Crystal record: ZrWCO (R3m)

ZrWCO was modelled from ZrWCN (R3m; itself made from NbC by substitution) by replacing N by O.

How was it computed?
The geometry is from PBE (Quantum ESPRESSO, 80 Ry cutoff) under symmetry constraints. Single-point runs followed with r2SCAN (VASP). Values from the machine-learned potential PET-MAD-S 1.6 and AM05 (VASP) follow a separate relaxation.

Computing times, on virtual CPUs of a shared server
Method | k-points | One run
PBE (Quantum ESPRESSO) | 15×15×15 | 1.9 min on 8 CPUs
AM05 (VASP) | 15×15×15 | not given
r2SCAN (VASP) | 15×15×15 | not given
PET-MAD-S 1.6 | n/a | under 1 s on 1 CPU
One run is the wall time to compute the 4-atom cell from scratch, at fixed geometry with those k-points, plus any analysis of its bands, orbitals and charges, which differs between methods.

The density of states is a broadened average over interpolated bands, and can be 20% or more from the value at the Fermi level itself. The formation energy's elemental references include diamond-cubic C. The Fermi velocity is from interpolated bands, which at times puts it 10 to 20% too low.

What does the calculation predict?
Property | Method and value
Formation energy (eV/atom) | PBE gives −1.048
Volume per atom (Å³) | PBE gives 12.05, PET-MAD-S 1.6 gives 11.89, AM05 gives 11.56
Density of states at E_F (states/eV per atom) | PBE gives 0.33, r2SCAN gives 0.30, AM05 gives 0.32
Mean Fermi velocity (10⁵ m/s) | PBE gives 4.8, r2SCAN gives 5.3, AM05 gives 5.4

It has no band gap in PBE, and the states at the Fermi level are mainly W d.

What is known of its stability?
At 0 K, PET-MAD-S 1.6 finds it unstable against strain.

Where are the atoms?
The crystal is trigonal, R3m (No. 160, hexagonal axes), with a = 3.153 Å, c = 16.797 Å. Its sites are C 3a (0, 0, 0.7528); O 3a (0, 0, 0.2594); Zr 3a (0, 0, 0.0058); W 3a (0, 0, 0.4820).